Relaxed structures: Pb2ZrTiO6

Biaxial strain was applied to Pb2ZrTiO6 in the (010) plane. Positive strain is tensile. Indices refer to the conventional cell of the ordered crystal (Pmm2). On the tetragonal axes of the simpler crystal in which Ti and Zr aren't told apart, (010) is of the type {100}. The atoms and the rest of the lattice relaxed, so that the only stress is the imposed one.

Pb2ZrTiO6 (Pmm2), -2.4% biaxial strain in the (010) plane, relaxed in PBE (Quantum ESPRESSO):
{"group": "Pmm2", "cell": {"a": 3.932, "b": 8.112, "c": 4.357}, "sites": [["O", "1a", 0, 0, 0.4914], ["O", "1b", 0, 0.5, 0.4673], ["O", "1c", 0.5, 0, 0.9883], ["O", "1d", 0.5, 0.5, 0.0246], ["O", "2h", 0.5, 0.2387, 0.4945], ["Pb", "2g", 0, 0.2411, 0.1304], ["Ti", "1c", 0.5, 0, 0.5841], ["Zr", "1d", 0.5, 0.5, 0.5748]]}

Pb2ZrTiO6 (Pmm2), -1.2% biaxial strain in the (010) plane, relaxed in PBE (Quantum ESPRESSO):
{"group": "Pmm2", "cell": {"a": 3.981, "b": 8.042, "c": 4.41}, "sites": [["O", "1a", 0, 0, 0.492], ["O", "1b", 0, 0.5, 0.4732], ["O", "1c", 0.5, 0, 0.9829], ["O", "1d", 0.5, 0.5, 0.0211], ["O", "2h", 0.5, 0.2386, 0.4894], ["Pb", "2g", 0, 0.2413, 0.1353], ["Ti", "1c", 0.5, 0, 0.585], ["Zr", "1d", 0.5, 0.5, 0.5768]]}

Pb2ZrTiO6 (Pmm2), +1.2% biaxial strain in the (010) plane, relaxed in PBE (Quantum ESPRESSO):
{"group": "Pmm2", "cell": {"a": 4.077, "b": 7.91, "c": 4.517}, "sites": [["O", "1a", 0, 0, 0.4933], ["O", "1b", 0, 0.5, 0.4823], ["O", "1c", 0.5, 0, 0.973], ["O", "1d", 0.5, 0.5, 0.0127], ["O", "2h", 0.5, 0.2385, 0.48], ["Pb", "2g", 0, 0.2417, 0.1454], ["Ti", "1c", 0.5, 0, 0.5871], ["Zr", "1d", 0.5, 0.5, 0.5812]]}

Pb2ZrTiO6 (Pmm2), +2.4% biaxial strain in the (010) plane, relaxed in PBE (Quantum ESPRESSO):
{"group": "Pmm2", "cell": {"a": 4.126, "b": 7.847, "c": 4.571}, "sites": [["O", "1a", 0, 0, 0.4937], ["O", "1b", 0, 0.5, 0.486], ["O", "1c", 0.5, 0, 0.9682], ["O", "1d", 0.5, 0.5, 0.0082], ["O", "2h", 0.5, 0.2384, 0.4758], ["Pb", "2g", 0, 0.2421, 0.1506], ["Ti", "1c", 0.5, 0, 0.588], ["Zr", "1d", 0.5, 0.5, 0.5836]]}

Pb2ZrTiO6 (Pmm2), +2.4% biaxial strain in the (010) plane, other dimensions held, relaxed in PBE (Quantum ESPRESSO):
{"group": "Pmm2", "cell": {"a": 4.126, "b": 7.975, "c": 4.571}, "sites": [["O", "1a", 0, 0, 0.4905], ["O", "1b", 0, 0.5, 0.4835], ["O", "1c", 0.5, 0, 0.9656], ["O", "1d", 0.5, 0.5, 0.0056], ["O", "2h", 0.5, 0.2385, 0.4792], ["Pb", "2g", 0, 0.2419, 0.1544], ["Ti", "1c", 0.5, 0, 0.5863], ["Zr", "1d", 0.5, 0.5, 0.5817]]}
